Relaxed structures: ScInO3

Biaxial strain was applied to ScInO3 in the (0001) plane. Positive strain is tensile. The atoms and the rest of the lattice relaxed, so that the only stress is the imposed one.

ScInO3 (R3c), -2% biaxial strain in the (0001) plane, relaxed in PBEsol (Quantum ESPRESSO):
{"group": "R3c", "cell": {"a": 5.293, "c": 14.715}, "sites": [["In", "6a", 0, 0, 0.3575], ["O", "18b", 0.0181, 0.3082, 0.2485], ["Sc", "6a", 0, 0, 0.147]]}

ScInO3 (R3c), -1% biaxial strain in the (0001) plane, relaxed in PBEsol (Quantum ESPRESSO):
{"group": "R3c", "cell": {"a": 5.347, "c": 14.559}, "sites": [["In", "6a", 0, 0, 0.3584], ["O", "18b", 0.0177, 0.3075, 0.2484], ["Sc", "6a", 0, 0, 0.1464]]}

ScInO3 (R3c), +1% biaxial strain in the (0001) plane, relaxed in PBEsol (Quantum ESPRESSO):
{"group": "R3c", "cell": {"a": 5.455, "c": 14.262}, "sites": [["In", "6a", 0, 0, 0.1399], ["O", "18b", 0.0439, 0.3604, 0.4184], ["Sc", "6a", 0, 0, 0.3549]]}

ScInO3 (R3c), +2% biaxial strain in the (0001) plane, relaxed in PBEsol (Quantum ESPRESSO):
{"group": "R3c", "cell": {"a": 5.509, "c": 14.121}, "sites": [["In", "6a", 0, 0, 0.3609], ["O", "18b", 0.0164, 0.3057, 0.2482], ["Sc", "6a", 0, 0, 0.1446]]}

ScInO3 (R3c), +2% biaxial strain in the (0001) plane, other dimensions held, relaxed in PBEsol (Quantum ESPRESSO):
{"group": "R3c", "cell": {"a": 5.509, "c": 14.408}, "sites": [["In", "6a", 0, 0, 0.3596], ["O", "18b", 0.0166, 0.3064, 0.2484], ["Sc", "6a", 0, 0, 0.1454]]}
